Relaxed structures: CaIn2SnBi2

Films of CaIn2SnBi2 with (110) faces were cut to different thicknesses. Each has the bulk's composition, and bare surfaces. Indices refer to the conventional cell of the ordered crystal (Pmc21). The in-plane lattice was held at the bulk's, and all atoms relaxed.

CaIn2SnBi2 (Pmc21), relaxed in r2SCAN:
{"group": "Pmc2_1", "cell": {"a": 4.632, "b": 11.015, "c": 7.239}, "sites": [["Bi", "2a", 0, 0.3356, 0.2155], ["Bi", "2b", 0.5, 0.1516, 0.7039], ["Ca", "2a", 0, 0.0465, 0.9968], ["In", "2a", 0, 0.3587, 0.7835], ["In", "2b", 0.5, 0.4562, 0.5183], ["Sn", "2b", 0.5, 0.1505, 0.2885]]}

The (110) surface of CaIn2SnBi2 (Pmc21), 4.2 Å film, relaxed in PBEsol:
12
Lattice="7.0431 0 0 0 11.7134 0 0 0 16.9248" pbc="T T F"
Bi 1.069 1.391 6.918
In 0.468 4.625 7.18
Bi 1.937 8.761 7.321
Sn 5.347 2.318 7.598
Ca 6.233 10.606 7.724
In 6.121 7.362 8.199
In 2.6 6.153 8.725
Ca 2.711 2.909 9.201
Sn 1.826 11.197 9.326
Bi 5.459 4.754 9.603
In 3.989 8.889 9.744
Bi 4.591 0.41 10.007

The (110) surface of CaIn2SnBi2 (Pmc21), 4.2 Å film, relaxed in r2SCAN:
12
Lattice="7.24 0 0 0 11.9481 0 0 0 16.9248" pbc="T T F"
Bi 1.082 1.379 7.039
In 0.433 4.683 7.052
Bi 1.972 8.856 7.413
Sn 5.557 2.395 7.501
Ca 6.518 10.776 7.819
In 6.206 7.584 8.298
In 2.586 6.201 8.627
Ca 2.898 3.01 9.106
Sn 1.937 11.39 9.423
Bi 5.592 4.93 9.511
Bi 4.702 0.458 9.886
In 4.053 9.102 9.873

The (110) surface of CaIn2SnBi2 (Pmc21), 8.5 Å film, relaxed in PBEsol:
24
Lattice="7.0431 0 0 0 11.7134 0 0 0 21.1583" pbc="T T F"
In 0.235 3.879 6.261
Bi 1.465 6.843 7.329
Ca 0.074 9.738 7.328
Sn 5.602 1.164 7.568
Bi 1.624 1.006 7.863
In 4.353 7.367 8.276
In 2.195 4.12 8.573
Bi 5.247 4.126 8.646
Bi 5.159 10.633 9.627
Sn 2.144 10.184 9.721
In 0.139 7.524 9.953
Ca 3.548 1.702 10.549
Ca 0.026 1.9 10.609
In 3.66 7.792 11.205
Sn 5.665 5.132 11.437
Bi 1.637 4.683 11.532
Bi 1.726 11.19 12.513
In 5.717 11.196 12.585
In 0.831 7.949 12.882
Bi 5.146 2.596 13.296
Sn 2.081 2.438 13.59
Ca 3.596 5.578 13.831
Bi 4.987 8.473 13.829
In 3.757 11.436 14.897

The (110) surface of CaIn2SnBi2 (Pmc21), 12.7 Å film, relaxed in PBEsol:
36
Lattice="7.0431 0 0 0 11.7134 0 0 0 25.3918" pbc="T T F"
In 7.02 5.073 6.72
Ca 7.027 11.07 6.764
Sn 5.564 2.251 7.573
Bi 1.474 8.241 7.621
Bi 1.546 2.037 7.767
In 5.422 7.984 7.954
In 1.994 5.091 8.95
Bi 4.987 11.049 9.126
Bi 5.096 4.829 9.214
Sn 2.007 10.837 9.151
Ca 3.531 2.071 10.366
In 3.49 7.925 10.37
In 0.196 7.312 10.566
Ca 0.009 1.347 10.673
Bi 1.553 4.254 11.991
In 5.469 9.969 12.043
Sn 5.588 4.121 12.123
Bi 1.553 10.152 12.106
Sn 2.066 1.283 13.268
Bi 5.074 6.965 13.286
In 1.947 7.148 13.349
Bi 5.075 1.15 13.401
Ca 3.531 4.057 14.719
In 3.718 9.806 14.826
Ca 0.009 3.333 15.026
In 7.011 9.192 15.021
Bi 1.575 0.575 16.178
Sn 5.529 6.28 16.241
Bi 1.465 6.068 16.266
In 5.516 0.313 16.442
In 1.9 9.133 17.437
Bi 5.068 3.367 17.624
Sn 2.042 3.153 17.819
Bi 4.996 8.876 17.771
Ca 3.505 6.047 18.628
In 3.499 0.331 18.672
